Tetragonal Sr4HfTiNb2O12 from first principles

This crystal was modelled from Sr2TiSnO6 (P4/mmm; itself made from SrTiO3 by substitution) by replacing Sn by Nb, then replacing 50% of the Ti by Hf in an ordered pattern.

Method
PBEsol: plane-wave DFT (Quantum ESPRESSO), gave the structure
MACE-MPA-0: machine-learned potential, relaxed for itself

Computing times, on virtual CPUs of a shared server
Method | k-points | One run
PBEsol (Quantum ESPRESSO) | 6×6×6 | 3.3 min on 16 CPUs
r2SCAN (VASP) | 6×6×6 | not given
MACE-MPA-0 | n/a | under 1 s on 1 CPU
One run is the wall time to compute the 20-atom cell from scratch, at fixed geometry with those k-points, plus any analysis of its bands, orbitals and charges, which differs between methods.

A machine-learned potential finds that this structure, once disturbed, distorts and gains at least 5 meV per atom. The density of states is a broadened average over interpolated bands, and can be 20% or more from the value at the Fermi level itself. The k-mesh alone can make changes of about 3% in the density of states, so its trend here is hardly resolved.

Structure
data_Sr4HfTiNb2O12
_symmetry_space_group_name_H-M 'I4/mmm'
_symmetry_Int_Tables_number 139
_cell_length_a 5.663
_cell_length_b 5.663
_cell_length_c 16.05
_cell_angle_alpha 90
_cell_angle_beta 90
_cell_angle_gamma 90
loop_
_atom_site_label
_atom_site_fract_x
_atom_site_fract_y
_atom_site_fract_z
O1 0 0 0.3724
O2 0 0 0.1231
O3 0.2446 0.2446 0
O4 0.25 0.25 0.25
Hf1 0 0 0.5
Ti1 0 0 0
Sr1 0 0.5 0.1211
Nb1 0 0 0.2473

Stability
At 0 K, MACE-MPA-0 finds it unstable, with imaginary vibration at the zone centre (down to 111i cm⁻¹).

Properties
Property | PBEsol | MACE-MPA-0
Formation energy (eV/atom) | −3.151 | −3.158
Volume per atom (Å³) | 12.87 | 13.42
Bulk modulus (GPa) | n/a | 168
Density of states within 0.4 eV of E_F (states/eV per atom) | 0.20 | n/a

It has no band gap in PBEsol, and the states at the Fermi level are mainly Nb d and Ti d.